Relaxed structures: Ni3Cu

Films of Ni3Cu with (010) faces were cut to different thicknesses. Each has the bulk's composition, and bare surfaces. Indices refer to the conventional cell of the ordered crystal (C2/m). On the cubic axes of the simpler crystal in which Ni and Cu aren't told apart, (010) is of the type {110}. The in-plane lattice was held at the bulk's, and all atoms relaxed.

The (010) surface of Ni3Cu (C2/m), 3.7 Å film, spin-polarized, relaxed in PBEsol:
12
Lattice="4.2736 0 0 -1.4275 8.0476 0 0 0 15.4615" pbc="T T F"
Cu 2.137 0 6.512
Ni 0.672 2.003 6.602
Ni -0.714 4.024 6.599
Ni 2.174 6.045 6.602
Ni 0 0 7.731
Ni 2.826 2.004 7.731
Cu 1.423 4.024 7.731
Ni 0.02 6.043 7.731
Cu 2.137 0 8.95
Ni 0.672 2.003 8.859
Ni -0.714 4.024 8.862
Ni 2.174 6.045 8.859

The (010) surface of Ni3Cu (C2/m), 3.7 Å film, spin-polarized, relaxed in r2SCAN:
12
Lattice="4.2943 0 0 -1.4343 8.0885 0 0 0 15.4615" pbc="T T F"
Cu 2.147 0 6.511
Ni 0.683 2.012 6.599
Ni -0.717 4.044 6.597
Ni 2.177 6.076 6.599
Ni 0 0 7.731
Ni 2.849 2.011 7.731
Cu 1.43 4.044 7.731
Ni 0.011 6.078 7.731
Ni 0.683 2.012 8.862
Ni -0.717 4.044 8.865
Ni 2.177 6.076 8.862
Cu 2.147 0 8.95

The (010) surface of Ni3Cu (C2/m), 4.9 Å film, spin-polarized, relaxed in PBEsol:
16
Lattice="4.2736 0 0 -1.4275 8.0476 0 0 0 16.6922" pbc="T T F"
Cu 2.137 0 6.497
Ni 0.687 2.014 6.63
Ni -0.714 4.024 6.624
Ni 2.159 6.033 6.63
Ni 0 0 7.684
Ni 2.848 2.01 7.686
Cu 1.423 4.024 7.716
Ni -0.002 6.038 7.686
Cu 2.137 0 8.976
Ni 0.712 2.014 9.006
Ni -0.714 4.024 9.008
Ni 2.134 6.034 9.006
Ni 0 0 10.069
Ni 2.872 2.01 10.062
Ni -0.026 6.038 10.062
Cu 1.423 4.024 10.195

The (010) surface of Ni3Cu (C2/m), 4.9 Å film, spin-polarized, relaxed in r2SCAN:
16
Lattice="4.2943 0 0 -1.4343 8.0885 0 0 0 16.6922" pbc="T T F"
Cu 2.147 0 6.538
Ni 0.698 2.006 6.615
Ni -0.717 4.044 6.586
Ni 2.162 6.083 6.615
Ni 0 0 7.718
Ni 2.866 2.026 7.717
Cu 1.43 4.044 7.671
Ni -0.006 6.062 7.717
Cu 2.147 0 9.021
Ni 0.711 2.018 8.975
Ni -0.717 4.044 8.974
Ni 2.149 6.071 8.975
Ni 0 0 10.106
Ni 2.88 2.038 10.077
Ni -0.02 6.05 10.077
Cu 1.43 4.044 10.154

The (010) surface of Ni3Cu (C2/m), 6.2 Å film, spin-polarized, relaxed in PBEsol:
20
Lattice="4.2736 0 0 -1.4275 8.0476 0 0 0 17.923" pbc="T T F"
Cu 2.137 0 6.499
Ni 0.681 2.007 6.621
Ni -0.714 4.024 6.607
Ni 2.165 6.041 6.621
Ni 0 0 7.682
Ni 2.839 2.012 7.694
Cu 1.423 4.024 7.695
Ni 0.007 6.035 7.694
Cu 2.137 0 8.961
Ni 0.686 1.989 8.961
Ni -0.714 4.024 8.961
Ni 2.16 6.059 8.961
Ni 0 0 10.24
Ni 2.839 2.012 10.229
Cu 1.423 4.024 10.228
Ni 0.007 6.035 10.229
Ni 0.681 2.007 11.302
Ni -0.714 4.024 11.316
Ni 2.165 6.041 11.302
Cu 2.137 0 11.424

The (010) surface of Ni3Cu (C2/m), 6.2 Å film, spin-polarized, relaxed in r2SCAN:
20
Lattice="4.2943 0 0 -1.4343 8.0885 0 0 0 17.923" pbc="T T F"
Cu 2.147 0 6.497
Ni 0.705 2.016 6.612
Ni -0.717 4.044 6.586
Ni 2.155 6.073 6.612
Ni 0 0 7.677
Ni 2.866 2.026 7.682
Cu 1.43 4.044 7.693
Ni -0.006 6.063 7.682
Cu 2.147 0 8.961
Ni 0.705 1.999 8.961
Ni -0.717 4.044 8.961
Ni 2.155 6.089 8.961
Ni 0 0 10.245
Ni 2.866 2.026 10.241
Cu 1.43 4.044 10.23
Ni -0.006 6.063 10.241
Ni 0.705 2.016 11.311
Ni -0.717 4.044 11.337
Ni 2.155 6.073 11.311
Cu 2.147 0 11.426

The (010) surface of Ni3Cu (C2/m), 7.4 Å film, spin-polarized, relaxed in PBEsol:
24
Lattice="4.2736 0 0 -1.4275 8.0476 0 0 0 19.1537" pbc="T T F"
Cu 2.137 0 6.513
Ni 0.683 2.006 6.625
Ni -0.714 4.024 6.6
Ni 2.163 6.042 6.625
Ni 0 0 7.706
Ni 2.844 2.012 7.715
Cu 1.423 4.024 7.691
Ni 0.002 6.035 7.715
Ni -0.714 4.024 8.95
Cu 2.137 0 8.966
Ni 0.696 1.996 8.963
Ni 2.15 6.051 8.963
Ni 0 0 10.204
Ni 2.863 2.028 10.19
Cu 1.423 4.024 10.188
Ni -0.017 6.02 10.19
Ni 0.716 2.012 11.439
Ni -0.714 4.024 11.448
Ni 2.13 6.036 11.439
Cu 2.137 0 11.463
Ni 2.877 2.018 12.528
Ni -0.031 6.029 12.528
Ni 0 0 12.554
Cu 1.423 4.024 12.641

The (010) surface of Ni3Cu (C2/m), 7.4 Å film, spin-polarized, relaxed in r2SCAN:
24
Lattice="4.2943 0 0 -1.4343 8.0885 0 0 0 19.1537" pbc="T T F"
Cu 2.147 0 6.514
Ni 0.703 2.007 6.623
Ni -0.717 4.044 6.59
Ni 2.157 6.081 6.623
Ni 0 0 7.688
Ni 2.865 2.024 7.71
Cu 1.43 4.044 7.685
Ni -0.005 6.065 7.71
Ni -0.717 4.044 8.94
Cu 2.147 0 8.969
Ni 0.7 2.001 8.959
Ni 2.16 6.087 8.959
Ni 0 0 10.214
Ni 2.877 2.043 10.194
Cu 1.43 4.044 10.185
Ni -0.018 6.046 10.194
Ni 0.712 2.02 11.444
Ni 2.148 6.068 11.444
Cu 2.147 0 11.469
Ni -0.717 4.044 11.466
Ni 2.874 2.037 12.531
Ni -0.014 6.052 12.531
Ni 0 0 12.564
Cu 1.43 4.044 12.64
